Crystal record: Mg6Rh2Pt (P-3m1)

The starting structure is a calculated one from the Alexandria database (agm005749292).

How was it computed?
We optimised the atoms and lattice with plane-wave r2SCAN in VASP, keeping the symmetry. We then ran the hybrid HSE06 (VASP) on the result. For comparison we relaxed it with PBEsol (VASP) and the machine-learned potential PET-OMAD-S.

Computing times, on virtual CPUs of a shared Intel Xeon server
Method | k-points | One run
r2SCAN (VASP) | 8×8×4 | not given
PBEsol (VASP) | 8×8×4 | not given
SCAN (GPAW) | 8×8×4 | 8.2 min on 4 CPUs
MS0 (VASP) | 8×8×4 | not given
HSE06 (VASP) | 8×8×4 | not given
PET-OMAD-S | n/a | under 1 s on 1 CPU
PBEsol+DMFT (w2dynamics) | 8×8×4 | not given
One run is the wall time to compute the 9-atom cell from scratch, at fixed geometry with those k-points, plus any analysis of its bands, orbitals and charges, which differs between methods. HSE06 (VASP) takes its exact exchange from every second k-point along each axis. DMFT's k-points and times are for primitive cells, which can have fewer atoms, and one run covers its bands and all the iterations of its loop.

Optical values are for the mean permittivity over polarisations, from direct transitions, broadened by 0.1 eV or more, and lack excitons, local fields and phonons. They have a k-mesh of their own (12×12×6), which can leave them a few per cent off. Free electrons have Gaussian fillings of 0.2 eV here, and an assumed damping of 0.1 eV. In tests on known metals, the reflectance of orange or red light was typically 5 points off, but up to 30 in coloured ones such as copper and gold. In tests on known crystals, the index and extinction at 193 nm were typically 0.1 off, and at times 0.6. HSE06 tends to make a metal's bands too wide and its moments too large, so a GGA is often nearer to measurement. The density of states is a broadened average over interpolated bands, and can be 20% or more from the value at the Fermi level itself.

What does the calculation predict?
Property | r2SCAN | HSE06 | PBEsol | PET-OMAD-S
Formation energy (eV/atom) | −0.493 | n/a | −0.419 | −0.413
Volume per atom (Å³) | 16.60 | n/a | 16.53 | 16.58
Reflectance at 589 nm (%) | 55.3 | n/a | 53.9 | n/a
Refractive index at 589 nm | 2.21 | n/a | 2.41 | n/a
Extinction coefficient at 193 nm | 1.63 | n/a | 1.55 | n/a
Bulk modulus (GPa) | n/a | n/a | 86 | 79
Density of states at E_F (states/eV per atom) | 0.26 | 0.18 | 0.30 | n/a
Shear modulus (GPa) | n/a | n/a | 42 | 35
Debye temperature from elasticity (K) | n/a | n/a | 342 | 312

It has no band gap in r2SCAN. It has none in HSE06 either. Dynamical mean-field theory (PBEsol+DMFT in w2dynamics; U = 4.5 eV and J = 0.67 eV on Rh d) describes the paramagnet at 600 K. Such results depend on U and J. The paramagnet is a Fermi liquid. It has a mass enhancement of 1.0 and no large unscreened d moment.

What is known of its stability?
At 0 K, PBEsol finds no imaginary vibration at the zone centre.

Where are the atoms?
The crystal is trigonal (P-3m1). Its primitive cell in extended XYZ format, in Å:
9
Lattice="-2.2531 3.9025 0 -2.2531 -3.9025 0 0 0 8.4929" pbc="T T T"
Mg 0 0 2.551
Mg 0 0 5.942
Mg -2.253 -1.301 0.785
Mg -2.253 1.301 7.708
Mg -2.253 -1.301 3.708
Mg -2.253 1.301 4.785
Rh -2.253 -1.301 6.462
Rh -2.253 1.301 2.031
Pt 0 0 0